Relaxed structures: RbTiSe2

Films of RbTiSe2 with (001) faces were cut to different thicknesses. Each has the bulk's composition, and bare surfaces. Indices refer to the conventional cell of the ordered crystal (C2/c). The in-plane lattice was held at the bulk's, and all atoms relaxed.

RbTiSe2 (C2/c), spin-polarized, relaxed in HSE06:
{"group": "C2/c", "cell": {"a": 7.804, "b": 12.455, "c": 6.059, "beta": 113.74}, "sites": [["Rb", "4e", 0, 0.1447, 0.75], ["Se", "8f", 0.1959, 0.3934, 0.61], ["Ti", "4e", 0, 0.4959, 0.25]]}

The (001) surface of RbTiSe2 (C2/c), 5.5 Å film, spin-polarized, relaxed in HSE06:
8
Lattice="7.3492 0.0347 0 -3.2402 6.5964 0 0 0 17.3086" pbc="T T F"
Se 0.075 3.071 6.531
Ti 2.067 3.828 7.374
Rb -1.243 6.333 7.353
Se 2.452 6.176 7.996
Se 2.987 2.602 9.312
Ti 3.372 4.95 9.934
Rb -0.667 2.41 9.955
Se -1.985 5.672 10.777

The (001) surface of RbTiSe2 (C2/c), 5.5 Å film, spin-polarized, relaxed in PBEsol:
8
Lattice="7.1296 -0.0011 0 -3.1745 6.3839 0 0 0 17.3086" pbc="T T F"
Se 0.165 2.98 6.697
Ti 2.234 3.665 7.406
Rb -1.201 6.126 7.36
Se 2.331 6.037 7.902
Se 2.904 2.412 9.407
Rb -0.693 2.324 9.949
Ti 3.001 4.785 9.902
Se -2.059 5.471 10.611

The (001) surface of RbTiSe2 (C2/c), 5.5 Å film, spin-polarized, relaxed in r2SCAN:
8
Lattice="7.27 0.0242 0 -3.2144 6.5209 0 0 0 17.3086" pbc="T T F"
Se 0.095 3.017 6.578
Rb -1.248 6.257 7.332
Ti 2.118 3.767 7.362
Se 2.379 6.124 7.988
Se 2.99 2.54 9.32
Ti 3.251 4.897 9.947
Rb -0.654 2.383 9.976
Se -1.996 5.623 10.731

The (001) surface of RbTiSe2 (C2/c), 8.3 Å film, spin-polarized, relaxed in HSE06:
12
Lattice="7.3492 0.0347 0 -3.2402 6.5964 0 0 0 20.0698" pbc="T T F"
Se 0.176 3.105 6.584
Rb -1.227 6.373 7.293
Ti 2.159 3.88 7.442
Se 2.511 6.218 8.037
Se 3.313 2.582 9.182
Rb -0.54 2.563 10.035
Ti 3.105 4.893 10.035
Se -2.082 5.701 10.888
Se 1.654 4.835 12.032
Ti 3.591 6.191 12.627
Rb 3.092 1.517 12.777
Se -0.707 1.681 13.486

The (001) surface of RbTiSe2 (C2/c), 8.3 Å film, spin-polarized, relaxed in PBEsol:
12
Lattice="7.1296 -0.0011 0 -3.1745 6.3839 0 0 0 20.0698" pbc="T T F"
Se 0.112 2.98 6.669
Rb -1.218 6.144 7.352
Ti 2.114 3.762 7.469
Se 2.4 6.086 8.061
Se 3.25 2.447 9.159
Rb -0.506 2.458 10.035
Ti 2.957 4.729 10.035
Se -1.999 5.484 10.911
Se 1.495 4.625 12.009
Ti 3.448 5.915 12.601
Rb 3.006 1.454 12.718
Se -0.697 1.673 13.4

The (001) surface of RbTiSe2 (C2/c), 8.3 Å film, spin-polarized, relaxed in r2SCAN:
12
Lattice="7.27 0.0242 0 -3.2144 6.5209 0 0 0 20.0698" pbc="T T F"
Se 0.153 3.073 6.618
Rb -1.217 6.303 7.319
Ti 2.159 3.843 7.443
Se 2.472 6.182 8.048
Se 3.293 2.533 9.183
Rb -0.521 2.522 10.035
Ti 3.05 4.839 10.035
Se -2.048 5.623 10.887
Se 1.589 4.759 12.021
Ti 3.545 6.08 12.627
Rb 3.054 1.487 12.751
Se -0.714 1.673 13.451

The (001) surface of RbTiSe2 (C2/c), 11.0 Å film, spin-polarized, relaxed in HSE06:
16
Lattice="7.3492 0.0347 0 -3.2402 6.5964 0 0 0 22.8309" pbc="T T F"
Se 0.142 3.157 6.564
Rb -1.225 6.43 7.178
Ti 2.122 3.916 7.461
Se 2.539 6.264 7.958
Se 3.191 2.609 9.25
Rb -0.59 2.53 9.954
Ti 3.045 4.958 9.989
Se -2.151 5.72 10.88
Se 1.572 5.17 11.95
Ti 3.725 5.967 12.842
Rb 3.251 1.763 12.877
Se -0.531 1.684 13.581
Se 4.23 4.66 14.873
Ti 0.539 0.378 15.37
Rb 0.645 4.46 15.653
Se 2.519 1.136 16.267

The (001) surface of RbTiSe2 (C2/c), 11.0 Å film, spin-polarized, relaxed in PBEsol:
16
Lattice="7.1296 -0.0011 0 -3.1745 6.3839 0 0 0 22.8309" pbc="T T F"
Se 0.109 2.992 6.74
Rb -1.167 6.172 7.368
Ti 2.145 3.766 7.468
Se 2.451 6.109 7.988
Se 3.26 2.476 9.212
Ti 2.969 4.779 9.976
Rb -0.495 2.493 10.091
Se -2.074 5.634 10.936
Se 1.46 4.882 11.895
Rb 3.056 1.639 12.74
Ti 3.547 5.737 12.855
Se -0.7 1.657 13.619
Se 4.065 4.407 14.843
Ti 0.416 0.367 15.362
Rb 0.554 4.344 15.463
Se 2.452 1.141 16.091

The (001) surface of RbTiSe2 (C2/c), 11.0 Å film, spin-polarized, relaxed in r2SCAN:
16
Lattice="7.27 0.0242 0 -3.2144 6.5209 0 0 0 22.8309" pbc="T T F"
Se 0.151 3.109 6.669
Rb -1.167 6.343 7.324
Ti 2.187 3.865 7.442
Se 2.527 6.222 7.967
Se 3.286 2.572 9.228
Ti 3.04 4.902 9.978
Rb -0.513 2.543 10.055
Se -2.115 5.724 10.917
Se 1.527 5.035 11.914
Rb 3.139 1.695 12.776
Ti 3.642 5.881 12.852
Se -0.66 1.665 13.603
Se 4.154 4.561 14.864
Ti 0.439 0.372 15.389
Rb 0.579 4.416 15.507
Se 2.475 1.129 16.162
